Relaxed structures: Cu2Ni3Ge2

One point defect at a time was put into Cu2Ni3Ge2: Cu vacancy; C interstitial; H interstitial. The perfect cell has 28 atoms. Its lattice was held, and the atoms relaxed.

Cu2Ni3Ge2 (R-3m), relaxed in PBEsol:
{"group": "R-3m", "cell": {"a": 3.958, "c": 18.492}, "sites": [["Cu", "6c", 0, 0, 0.1353], ["Ge", "6c", 0, 0, 0.405], ["Ni", "3a", 0, 0, 0], ["Ni", "6c", 0, 0, 0.2708]]}

Cu2Ni3Ge2 (R-3m), relaxed in r2SCAN+rVV10:
{"group": "R-3m", "cell": {"a": 3.952, "c": 18.553}, "sites": [["Cu", "6c", 0, 0, 0.1353], ["Ge", "6c", 0, 0, 0.4047], ["Ni", "3a", 0, 0, 0], ["Ni", "6c", 0, 0, 0.2711]]}

A neutral Cu vacancy in Cu2Ni3Ge2 (R-3m), 28-atom cell, relaxed in r2SCAN:
{"group": "R3m", "cell": {"a": 7.927, "c": 18.67}, "sites": [["Cu", "3a", 0, 0, 0.6331], ["Cu", "9b", 0.0007, 0.5004, 0.638], ["Cu", "9b", 0.007, 0.5035, 0.3659], ["Ge", "3a", 0, 0, 0.0805], ["Ge", "3a", 0, 0, 0.8982], ["Ge", "9b", 0.0058, 0.5029, 0.9082], ["Ge", "9b", 0.0094, 0.5047, 0.0954], ["Ni", "3a", 0, 0, 0.2138], ["Ni", "3a", 0, 0, 0.4965], ["Ni", "3a", 0, 0, 0.7683], ["Ni", "9b", 0.0035, 0.5017, 0.23], ["Ni", "9b", 0.009, 0.5045, 0.7758], ["Ni", "9b", 0.0107, 0.5053, 0.5017]]}

A neutral Cu vacancy in Cu2Ni3Ge2 (R-3m), 28-atom cell, relaxed in PBEsol:
{"group": "R3m", "cell": {"a": 7.917, "c": 18.492}, "sites": [["Cu", "3a", 0, 0, 0.6321], ["Cu", "9b", 0.0022, 0.5011, 0.6392], ["Cu", "9b", 0.0103, 0.5052, 0.3662], ["Ge", "3a", 0, 0, 0.072], ["Ge", "3a", 0, 0, 0.8981], ["Ge", "9b", 0.0091, 0.5046, 0.9103], ["Ge", "9b", 0.0123, 0.5061, 0.095], ["Ni", "3a", 0, 0, 0.2071], ["Ni", "3a", 0, 0, 0.4954], ["Ni", "3a", 0, 0, 0.767], ["Ni", "9b", 0.0052, 0.5026, 0.2308], ["Ni", "9b", 0.0144, 0.5072, 0.7772], ["Ni", "9b", 0.0151, 0.5076, 0.5024]]}

A neutral Cu vacancy in Cu2Ni3Ge2 (R-3m), 28-atom cell, relaxed in r2SCAN+rVV10:
{"group": "R3m", "cell": {"a": 7.904, "c": 18.553}, "sites": [["Cu", "3a", 0, 0, 0.6332], ["Cu", "9b", 0.0068, 0.5034, 0.3655], ["Cu", "9b", 0.1674, 0.3349, 0.9718], ["Ge", "3a", 0, 0, 0.0805], ["Ge", "3a", 0, 0, 0.8993], ["Ge", "9b", 0.0055, 0.5028, 0.909], ["Ge", "9b", 0.0099, 0.5049, 0.0942], ["Ni", "3a", 0, 0, 0.2142], ["Ni", "3a", 0, 0, 0.4963], ["Ni", "3a", 0, 0, 0.7687], ["Ni", "9b", 0.0035, 0.5017, 0.2293], ["Ni", "9b", 0.009, 0.5045, 0.7762], ["Ni", "9b", 0.0105, 0.5053, 0.5017]]}

A neutral C interstitial in Cu2Ni3Ge2 (R-3m), 28-atom cell, relaxed in r2SCAN:
29
Lattice="0 4.5767 6.2233 -3.9635 -2.2883 6.2233 3.9635 -2.2883 6.2233" pbc="T T T"
Cu -0.043 0.026 2.624
Ge 1.89 -1.09 4.036
Ge -2.011 -1.07 4.956
Ge -0.077 2.278 4.956
Ni 0.058 -0.032 5.185
Ni 2.07 -1.194 6.299
Ni -1.974 -1.012 7.476
Ni -0.11 2.218 7.476
C -0.956 0.553 7.557
Ge 0.673 -0.388 7.836
Cu -2.177 1.258 8.823
Cu -0.139 -2.428 8.864
Cu 2.034 1.336 8.864
Cu 1.84 -1.061 9.912
Cu -2.022 -0.995 9.997
Cu -0.148 2.251 9.997
Ni -2.01 1.162 11.232
Ni -0.112 -2.309 11.32
Ge -0.019 0.012 11.282
Ni 1.944 1.253 11.32
Ni 1.932 -1.115 12.409
Ni -1.992 -1.019 12.542
Ni -0.113 2.236 12.542
Ni -3.819 2.206 12.58
Ge -2.016 1.165 13.641
Ni -0.007 0.005 13.723
Ge -0.171 -2.348 13.772
Ge 1.949 1.323 13.772
Cu 0.026 -0.014 16.318

A neutral C interstitial in Cu2Ni3Ge2 (R-3m), 28-atom cell, relaxed in PBEsol:
29
Lattice="0 4.5708 6.164 -3.9584 -2.2854 6.164 3.9584 -2.2854 6.164" pbc="T T T"
Cu -0.021 0.013 2.627
Ge 1.86 -1.073 4.099
Ge -2.03 -1.085 4.836
Ge -0.075 2.302 4.836
Ni -0.019 0.012 5.321
Ni 2.085 -1.202 6.36
C -0.891 0.515 7.241
Ni -1.965 -1.016 7.367
Ni -0.102 2.212 7.367
Ge 0.666 -0.383 7.867
Cu -2.086 1.205 8.666
Cu -0.191 -2.421 8.789
Cu 2.002 1.377 8.789
Cu 1.884 -1.087 9.821
Cu -2.035 -1.007 9.888
Cu -0.145 2.267 9.888
Ge -0.027 0.017 11.147
Ni -1.999 1.155 11.088
Ni -0.127 -2.32 11.227
Ni 1.947 1.271 11.227
Ni 1.834 -1.058 12.274
Ni -1.964 -1.022 12.423
Ni -3.805 2.198 12.431
Ni -0.096 2.213 12.423
Ge -2.015 1.165 13.498
Ni -0.009 0.006 13.617
Ge -0.152 -2.337 13.702
Ge 1.949 1.302 13.702
Cu 0.037 -0.02 16.111

A neutral C interstitial in Cu2Ni3Ge2 (R-3m), 28-atom cell, relaxed in r2SCAN+rVV10:
29
Lattice="0 4.5635 6.1844 -3.9521 -2.2818 6.1844 3.9521 -2.2818 6.1844" pbc="T T T"
Cu -0.041 0.025 2.613
Ge 1.882 -1.085 4.018
Ge -2.007 -1.069 4.911
Ge -0.077 2.274 4.911
Ni 0.054 -0.03 5.17
Ni 2.07 -1.194 6.273
Ni -1.971 -1.011 7.423
Ni -0.109 2.214 7.423
C -0.951 0.55 7.492
Ge 0.67 -0.386 7.794
Cu -0.142 -2.418 8.812
Cu -2.167 1.252 8.763
Cu 2.024 1.333 8.812
Cu 1.848 -1.066 9.841
Cu -2.016 -0.993 9.93
Cu -0.147 2.244 9.93
Ge -0.018 0.011 11.198
Ni -2.002 1.157 11.16
Ni -0.113 -2.304 11.256
Ni 1.94 1.251 11.256
Ni 1.916 -1.105 12.325
Ni -1.985 -1.017 12.463
Ni -3.806 2.199 12.497
Ni -0.111 2.23 12.463
Ni -0.008 0.006 13.636
Ge -2.011 1.162 13.562
Ge -0.171 -2.34 13.705
Ge 1.942 1.32 13.705
Cu 0.025 -0.014 16.208

A neutral H interstitial in Cu2Ni3Ge2 (R-3m), 28-atom cell, relaxed in r2SCAN:
29
Lattice="0 4.5767 6.2233 -3.9635 -2.2883 6.2233 3.9635 -2.2883 6.2233" pbc="T T T"
Cu -0.007 0.065 2.541
Ge -2.03 -1.127 4.922
Ge 1.96 -1.126 4.889
Ge -0.022 2.284 4.908
Ni -0.035 -0.003 5.066
Ni -0.054 -2.276 6.244
Ni 3.92 -2.286 6.221
Ni 1.902 1.184 6.236
Ni -2.018 -1.13 7.401
Ni 1.947 -1.114 7.388
Ge -0.038 0.013 7.54
Ni -0.058 2.329 7.455
Cu 1.965 1.147 8.728
Cu -0.012 -2.29 8.763
Cu -2.044 1.127 8.756
H -0.687 2.967 8.764
Cu -1.989 -1.144 9.934
Cu 1.949 -1.146 9.925
Cu 0.023 2.231 10.013
Ge -0.034 -0.003 11.128
Ni 1.964 1.149 11.198
Ni -0.041 -2.27 11.32
Ni -2.016 1.16 11.266
Ni 1.963 -1.116 12.453
Ni -0.047 -0.021 13.627
Ge 1.87 1.19 13.563
Ge -1.997 1.163 13.718
Ge -0.034 -2.291 13.779
Cu -0.019 0.016 16.147

A neutral H interstitial in Cu2Ni3Ge2 (R-3m), 28-atom cell, relaxed in PBEsol:
29
Lattice="0 4.5708 6.164 -3.9584 -2.2854 6.164 3.9584 -2.2854 6.164" pbc="T T T"
Cu -0.007 0.048 2.517
Ge 1.963 -1.124 4.822
Ge -2.027 -1.125 4.858
Ge -0.016 2.28 4.854
Ni -0.033 -0.008 5.013
Ni -0.051 -2.274 6.188
Ni 1.895 1.186 6.17
Ni -2.012 -1.129 7.331
Ni 1.95 -1.106 7.317
Ni -0.063 2.326 7.39
Ge -0.036 0.014 7.486
Cu 1.962 1.147 8.64
Cu -0.01 -2.287 8.685
Cu -2.029 1.14 8.672
H -0.756 2.962 8.698
Cu -1.988 -1.138 9.833
Cu 1.953 -1.145 9.825
Cu 0.034 2.232 9.912
Ge -0.03 -0.005 11.001
Ni 1.967 1.146 11.081
Ni -0.04 -2.267 11.219
Ni -2.006 1.16 11.157
Ni 1.963 -1.114 12.33
Ni 3.918 2.285 12.325
Ge 1.862 1.193 13.437
Ni -0.05 -0.024 13.494
Ge -1.998 1.16 13.614
Ge -0.026 -2.289 13.684
Cu -0.015 0.013 15.989

A neutral H interstitial in Cu2Ni3Ge2 (R-3m), 28-atom cell, relaxed in r2SCAN+rVV10:
29
Lattice="0 4.5635 6.1844 -3.9521 -2.2818 6.1844 3.9521 -2.2818 6.1844" pbc="T T T"
Cu -0.008 0.061 2.528
Ge 1.955 -1.122 4.848
Ge -2.024 -1.123 4.88
Ge -0.02 2.278 4.869
Ni -0.035 -0.004 5.039
Ni -0.052 -2.27 6.205
Ni 3.91 -2.28 6.182
Ni 1.898 1.181 6.194
Ni -2.011 -1.126 7.349
Ni 1.943 -1.108 7.337
Ni -0.057 2.321 7.403
Ge -0.038 0.013 7.506
Cu -0.011 -2.284 8.713
Cu -2.035 1.128 8.704
Cu 1.959 1.145 8.674
H -0.706 2.953 8.708
Cu -1.983 -1.139 9.867
Cu 1.945 -1.141 9.859
Cu 0.025 2.225 9.947
Ge -0.033 -0.004 11.05
Ni 1.96 1.146 11.13
Ni -2.008 1.157 11.2
Ni -0.04 -2.264 11.254
Ni 1.957 -1.113 12.374
Ni -0.047 -0.021 13.537
Ge 1.863 1.189 13.488
Ge -1.992 1.16 13.648
Ge -0.032 -2.284 13.707
Cu -0.018 0.015 16.043
